Computed properties of FeMn2CGa (P4/mmm)

This crystal was built from FeMn2CSn (P4/mmm; itself made from Mn3SnC by substitution) by replacing Sn by Ga.

Method
PBE: plane-wave DFT (Quantum ESPRESSO), gave the structure
PET-OMat-S: machine-learned potential, relaxed for itself
TPSS: meta-GGA DFT (VASP), at the PBE geometry
LDA: plane-wave DFT (VASP), at the PBE geometry

Computing times, on virtual CPUs of a shared server
Method | k-points | One run
PBE (Quantum ESPRESSO) | 9×9×9 | 3.2 min on 8 CPUs
LDA (VASP) | 9×9×9 | not given
TPSS (VASP) | 9×9×9 | not given
PET-OMat-S | n/a | under 1 s on 1 CPU
One run is the wall time to compute the 5-atom cell from scratch, at fixed geometry with those k-points, plus any analysis of its bands, orbitals and charges, which differs between methods.

The density of states is a broadened average over interpolated bands, and can be 20% or more from the value at the Fermi level itself. The formation energy's elemental references include diamond-cubic C and antiferromagnetic fcc Mn. The spins were started parallel, and another order may lie lower.

Structure
The crystal is tetragonal (P4/mmm). Its primitive cell in POSCAR format:
FeMn2CGa
1.0
3.813 0 0
0 0 -3.813
0 3.7643 0
C Mn Fe Ga
1 2 1 1
Direct
0.5 0.5 0.5
0.5 0 0.5
0 0.5 0.5
0.5 0.5 0
0 0 0

Properties
Property | Method and value
Formation energy (eV/atom) | PBE gives −0.135, PET-OMat-S gives −0.147
Spin moment per atom (μB) | PBE gives 0.81, TPSS gives 0.91, LDA gives 0.64
Volume per atom (Å³) | PBE gives 10.95, PET-OMat-S gives 10.90
Bulk modulus (GPa) | PET-OMat-S gives 140
Density of states at E_F (states/eV per atom) | PBE gives 0.92, TPSS gives 0.89, LDA gives 0.85

It has no band gap in PBE, and the states at the Fermi level are mainly Mn d and Fe d. In VASP, PBE gives a spin moment per atom of 0.73 μB.

Stability
At 0 K, PET-OMat-S finds no imaginary vibration in a supercell of 40 atoms.